Relaxed structures: LuH2O2Cl

One point defect at a time was put into LuH2O2Cl: O vacancy (site 1 of 2); Cl vacancy; Lu vacancy. The perfect cell has 24 atoms. Its lattice was held, and the atoms relaxed.

A neutral O vacancy (site 1 of 2) in LuH2O2Cl (P21/m), 24-atom cell, relaxed in HSE06:
23
Lattice="0 -7.0312 0 6.2394 -3.5156 0.0383 -1.6614 -3.5156 6.4053" pbc="T T T"
Cl 1.593 -6.141 0.61
Cl 1.593 -2.648 0.61
H 5.162 -9.657 1.351
H 5.162 -6.163 1.351
H 3.443 -7.91 1.791
H 3.459 -4.395 1.789
O 5.434 -9.676 2.277
O 5.434 -6.144 2.277
Lu 0.75 -7.91 2.607
Lu 0.735 -4.395 2.564
O 3.107 -7.91 2.696
O 3.119 -4.395 2.69
O 1.468 -9.694 3.859
Lu 3.86 -9.674 3.928
O 1.468 -6.126 3.859
Lu 3.86 -6.147 3.928
H -0.877 -4.395 4.101
O -0.834 -7.91 4.262
H 1.117 -9.728 4.759
H 1.117 -6.092 4.759
H -0.558 -7.91 5.187
Cl 3.147 -7.91 5.879
Cl 3.031 -11.426 5.956

A neutral O vacancy (site 1 of 2) in LuH2O2Cl (P21/m), 24-atom cell, relaxed in PBEsol:
23
Lattice="0 -6.9462 0 6.1558 -3.4731 0.06 -1.616 -3.4731 6.2463" pbc="T T T"
Cl 1.58 -6.071 0.533
Cl 1.58 -2.612 0.533
H 5.104 -9.527 1.289
H 5.104 -6.102 1.289
H 3.448 -7.814 1.704
H 3.463 -4.341 1.704
O 5.377 -9.556 2.232
O 5.377 -6.073 2.232
Lu 0.755 -7.814 2.533
Lu 0.741 -4.341 2.493
O 3.08 -7.814 2.617
O 3.088 -4.341 2.611
O 1.462 -9.579 3.801
O 1.462 -6.05 3.801
Lu 3.82 -9.554 3.867
Lu 3.82 -6.075 3.867
H -0.861 -4.341 4.026
O -0.814 -7.814 4.175
H 1.079 -9.607 4.708
H 1.079 -6.022 4.708
H -0.535 -7.814 5.118
Cl 3.103 -7.814 5.813
Cl 2.995 -11.288 5.893

A neutral O vacancy (site 1 of 2) in LuH2O2Cl (P21/m), 24-atom cell, relaxed in r2SCAN:
23
Lattice="0 -7.001 0 6.1864 -3.5005 0.022 -1.6637 -3.5005 6.3593" pbc="T T T"
Cl 1.579 -6.119 0.573
Cl 1.579 -2.632 0.573
H 5.084 -9.613 1.316
H 5.084 -6.14 1.316
H 3.428 -7.876 1.763
H 3.445 -4.376 1.762
O 5.371 -9.635 2.241
O 5.371 -6.118 2.241
Lu 0.719 -4.376 2.527
Lu 0.736 -7.876 2.566
O 3.077 -7.876 2.665
O 3.086 -4.376 2.66
O 1.448 -9.653 3.827
O 1.448 -6.099 3.827
Lu 3.825 -9.631 3.906
Lu 3.825 -6.121 3.906
H -0.868 -4.376 4.081
O -0.822 -7.876 4.237
H 1.084 -9.685 4.724
H 1.084 -6.067 4.724
H -0.531 -7.876 5.16
Cl 2.99 -11.377 5.926
Cl 3.091 -7.876 5.853

A neutral Cl vacancy in LuH2O2Cl (P21/m), 24-atom cell, spin-polarized, relaxed in HSE06:
23
Lattice="0 -7.0312 0 6.2394 -3.5156 0.0383 -1.6614 -3.5156 6.4053" pbc="T T T"
Cl 1.583 -6.162 0.538
Cl 1.583 -2.627 0.538
H 5.178 -9.693 1.285
H 5.178 -6.127 1.285
H 3.423 -7.91 1.728
H 3.442 -4.395 1.702
O 5.44 -9.671 2.215
O 5.44 -6.15 2.215
Lu 0.733 -7.91 2.577
O 3.081 -7.91 2.63
Lu 0.742 -4.395 2.559
O 3.105 -4.395 2.607
O 1.481 -9.68 3.828
O 1.481 -6.14 3.828
Lu 3.844 -9.676 3.871
Lu 3.844 -6.145 3.871
O -0.877 -7.91 4.235
O -0.853 -4.395 4.198
H 1.144 -9.687 4.733
H 1.144 -6.134 4.733
H -0.584 -4.395 5.125
H -0.618 -7.91 5.166
Cl 3.013 -7.91 5.896

A neutral Cl vacancy in LuH2O2Cl (P21/m), 24-atom cell, spin-polarized, relaxed in PBEsol:
23
Lattice="0 -6.9462 0 6.1558 -3.4731 0.06 -1.616 -3.4731 6.2463" pbc="T T T"
Cl 1.587 -6.091 0.476
Cl 1.587 -2.592 0.476
H 5.117 -9.566 1.217
H 5.117 -6.063 1.217
H 3.428 -7.814 1.638
H 3.445 -4.341 1.627
O 5.379 -9.554 2.167
O 5.379 -6.075 2.167
Lu 0.734 -7.814 2.509
O 3.056 -7.814 2.548
Lu 0.744 -4.341 2.484
O 3.073 -4.341 2.538
O 1.472 -9.563 3.773
Lu 3.801 -9.551 3.805
O 1.472 -6.066 3.773
Lu 3.801 -6.078 3.805
O -0.833 -4.341 4.113
O -0.871 -7.814 4.159
H 1.104 -9.567 4.686
H 1.104 -6.062 4.686
H -0.603 -7.814 5.104
H -0.563 -4.341 5.058
Cl 2.978 -7.814 5.822

A neutral Cl vacancy in LuH2O2Cl (P21/m), 24-atom cell, spin-polarized, relaxed in r2SCAN:
23
Lattice="0 -7.001 0 6.1864 -3.5005 0.022 -1.6637 -3.5005 6.3593" pbc="T T T"
Cl 1.571 -6.135 0.509
Cl 1.571 -2.616 0.509
H 5.097 -9.644 1.246
H 5.097 -6.108 1.246
H 3.417 -7.876 1.705
H 3.426 -4.376 1.679
O 5.372 -9.625 2.176
O 5.372 -6.127 2.176
Lu 0.717 -7.876 2.534
Lu 0.724 -4.376 2.525
O 3.051 -7.876 2.601
O 3.071 -4.376 2.581
O 1.456 -9.637 3.796
O 1.456 -6.115 3.796
Lu 3.805 -9.635 3.852
Lu 3.805 -6.117 3.852
O -0.861 -7.876 4.21
O -0.844 -4.376 4.179
H 1.1 -9.637 4.696
H 1.1 -6.115 4.696
H -0.581 -7.876 5.137
H -0.562 -4.376 5.105
Cl 2.963 -7.876 5.865

A neutral Lu vacancy in LuH2O2Cl (P21/m), 24-atom cell, spin-polarized, relaxed in HSE06:
23
Lattice="0 -7.0312 0 6.2394 -3.5156 0.0383 -1.6614 -3.5156 6.4053" pbc="T T T"
Cl 1.648 -6.203 0.386
Cl 1.648 -2.586 0.386
Cl 4.351 -4.395 0.664
H 5.63 -9.31 1.241
H 5.63 -6.51 1.241
H 3.556 -7.91 1.505
H 2.266 -4.395 1.95
O 5.432 -9.882 2.003
O 5.432 -5.938 2.003
O 3.302 -7.91 2.436
Lu 0.97 -7.91 2.516
O 3.069 -4.395 2.5
Lu 3.877 -9.677 3.752
Lu 3.877 -6.143 3.752
O 1.729 -9.408 3.914
O 1.729 -6.412 3.914
O -0.844 -7.91 4.018
H 1.249 -9.743 4.678
O 4.693 -7.91 4.686
H 1.249 -6.077 4.678
H -0.57 -7.91 4.945
H -0.949 -4.395 5.407
Cl 3.13 -11.426 5.838

A neutral Lu vacancy in LuH2O2Cl (P21/m), 24-atom cell, spin-polarized, relaxed in PBEsol:
23
Lattice="0 -6.9462 0 6.1558 -3.4731 0.06 -1.616 -3.4731 6.2463" pbc="T T T"
Cl 1.717 -6.099 0.309
Cl 1.717 -2.583 0.309
Cl 3.97 -4.341 0.437
H 5.486 -9.181 1.193
H 5.486 -6.448 1.193
H 3.593 -7.814 1.403
O 5.393 -9.801 1.953
O 5.393 -5.828 1.953
H 2.104 -4.341 2.172
O 3.285 -7.814 2.338
Lu 0.933 -7.814 2.455
O 3.024 -4.341 2.508
Lu 3.898 -9.563 3.624
Lu 3.898 -6.066 3.624
O 1.738 -9.301 3.826
O 1.738 -6.328 3.826
O -0.773 -7.814 3.967
H 1.263 -9.652 4.607
H 1.263 -5.977 4.607
O 4.626 -7.814 4.672
H -0.518 -7.814 4.915
H -0.875 -4.341 5.341
Cl 3.154 -11.288 5.775

A neutral Lu vacancy in LuH2O2Cl (P21/m), 24-atom cell, spin-polarized, relaxed in r2SCAN:
23
Lattice="0 -7.001 0 6.1864 -3.5005 0.022 -1.6637 -3.5005 6.3593" pbc="T T T"
Cl 1.7 -6.16 0.334
Cl 1.7 -2.591 0.334
Cl 4.033 -4.376 0.482
H 5.505 -9.256 1.232
H 5.505 -6.496 1.232
H 3.562 -7.876 1.46
O 5.393 -9.867 1.978
O 5.393 -5.886 1.978
H 2.139 -4.376 2.14
O 3.281 -7.876 2.386
Lu 0.924 -7.876 2.493
O 3.029 -4.376 2.521
Lu 3.888 -9.638 3.68
Lu 3.888 -6.114 3.68
O 1.723 -9.373 3.86
O 1.723 -6.379 3.86
O -0.801 -7.876 4.023
H 1.249 -9.752 4.61
H 1.249 -6 4.61
O 4.652 -7.876 4.676
H -0.531 -7.876 4.953
H -0.917 -4.376 5.397
Cl 3.111 -11.377 5.8
